Relaxed structures: Al2Cu

The outermost plane of Al on both faces of a (110) film of Al2Cu was replaced by In, Sn or Pt. The film has 18 atoms in its cell. They relaxed, at the in-plane lattice that an earlier step gave it.

A (110) film of Al2Cu, about 12 Å thick, relaxed in PBEsol (Quantum ESPRESSO):
18
Lattice="5.7293 0 0 0 4.0512 0 0 0 23.128" pbc="T T F"
Al 1.438 0 6.509
Al 4.291 0 6.509
Cu 0 2.026 6.499
Cu 2.865 0 8.533
Al 1.429 2.026 8.523
Al 4.301 2.026 8.523
Al 1.426 0 10.553
Al 4.304 0 10.553
Cu 0 2.026 10.551
Cu 2.865 0 12.577
Al 1.439 2.026 12.575
Al 4.29 2.026 12.575
Al 1.436 0 14.605
Al 4.293 0 14.605
Cu 0 2.026 14.595
Cu 2.865 0 16.629
Al 1.426 2.026 16.619
Al 4.303 2.026 16.619

A (110) film of Al2Cu, about 12 Å thick, with In for the outermost Al, relaxed in PBEsol (Quantum ESPRESSO):
18
Lattice="5.7293 0 0 0 4.0512 0 0 0 23.1513" pbc="T T F"
In 1.501 0 6.189
In 4.228 0 6.189
Cu 0 2.026 6.54
Al 1.44 2.026 8.546
Al 4.289 2.026 8.546
Cu 2.865 0 8.58
Al 1.427 0 10.571
Al 4.302 0 10.571
Cu 0 2.026 10.563
Cu 2.865 0 12.588
Al 1.438 2.026 12.58
Al 4.291 2.026 12.58
Al 1.424 0 14.605
Al 4.305 0 14.605
Cu 0 2.026 14.571
Cu 2.865 0 16.611
In 1.364 2.026 16.963
In 4.365 2.026 16.963

A (110) film of Al2Cu, about 12 Å thick, with Sn for the outermost Al, relaxed in PBEsol (Quantum ESPRESSO):
18
Lattice="5.7293 0 0 0 4.0512 0 0 0 23.1513" pbc="T T F"
Sn 1.492 0 6.227
Sn 4.237 0 6.227
Cu 0 2.026 6.55
Cu 2.865 0 8.587
Al 1.454 2.026 8.557
Al 4.275 2.026 8.557
Cu 0 2.026 10.546
Al 1.419 0 10.583
Al 4.31 0 10.583
Cu 2.865 0 12.605
Al 1.445 2.026 12.568
Al 4.284 2.026 12.568
Al 1.411 0 14.595
Al 4.319 0 14.595
Cu 0 2.026 14.564
Cu 2.865 0 16.601
Sn 1.373 2.026 16.924
Sn 4.357 2.026 16.924

A (110) film of Al2Cu, about 12 Å thick, with Pt for the outermost Al, relaxed in PBEsol (Quantum ESPRESSO):
18
Lattice="5.7293 0 0 0 4.0512 0 0 0 23.1513" pbc="T T F"
Cu 0 2.026 6.25
Pt 1.483 0 6.726
Pt 4.247 0 6.726
Al 1.406 2.026 8.284
Al 4.323 2.026 8.284
Cu 2.865 0 8.767
Cu 0 2.026 10.378
Al 1.432 0 10.649
Al 4.297 0 10.649
Al 1.433 2.026 12.502
Al 4.297 2.026 12.502
Cu 2.865 0 12.773
Cu 0 2.026 14.384
Al 1.459 0 14.867
Al 4.271 0 14.867
Pt 1.382 2.026 16.425
Pt 4.347 2.026 16.425
Cu 2.865 0 16.901
